Computed properties of Ca6TiO8 (Fm-3m)

Ca6TiO8 was derived from Ca6HfO8 (Fm-3m) by replacing Hf by Ti.

How was it computed?
The geometry is from PBEsol (VASP, 520 eV cutoff) under symmetry constraints. Single-point runs followed with mBJ (VASP). Values from the machine-learned potential SevenNet-0 follow a separate relaxation.

Computing times, on virtual CPUs of a shared server
Method | k-points | One run
PBEsol (VASP) | 5×5×5 | 3.9 min on 1 CPU
mBJ (VASP) | 5×5×5 | 26 min on 1 CPU
SevenNet-0 | n/a | under 1 s on 1 CPU
One run is the wall time to compute the 15-atom cell from scratch, at fixed geometry with those k-points, plus any analysis of its bands, orbitals and charges, which differs between methods.

Where are the atoms?
The crystal is cubic (Fm-3m). Its primitive cell in POSCAR format:
Ca6TiO8
1.0
0 4.6898 4.6898
4.6898 0 4.6898
4.6898 4.6898 0
O Ca Ti
8 6 1
Direct
0.7864 0.2136 0.2136
0.25 0.25 0.25
0.2136 0.7864 0.2136
0.2136 0.2136 0.7864
0.7864 0.2136 0.7864
0.7864 0.7864 0.2136
0.75 0.75 0.75
0.2136 0.7864 0.7864
0.5 0 0
0.5 0 0.5
0 0 0.5
0.5 0.5 0
0 0.5 0
0 0.5 0.5
0 0 0

Ca has 6 O at 2.34 to 2.37 Å; Ti has 6 O at 2.00 Å.

What does the calculation predict?
Band gap (eV): PBEsol gives 3.48, mBJ gives 4.69
Formation energy (eV/atom): PBEsol gives −3.130, SevenNet-0 gives −3.039
Volume per atom (Å³): PBEsol gives 13.75, SevenNet-0 gives 14.32
Bulk modulus (GPa): SevenNet-0 gives 102
Harmonic-mean electron mass (m_e): PBEsol gives 1.305
Harmonic-mean hole mass (m_e): PBEsol gives 1.19

In PBEsol the gap is direct; the valence edge is mainly O p; the conduction edge is mainly Ti d.

What is known of its stability?
At 0 K, SevenNet-0 finds no imaginary vibration at the zone centre.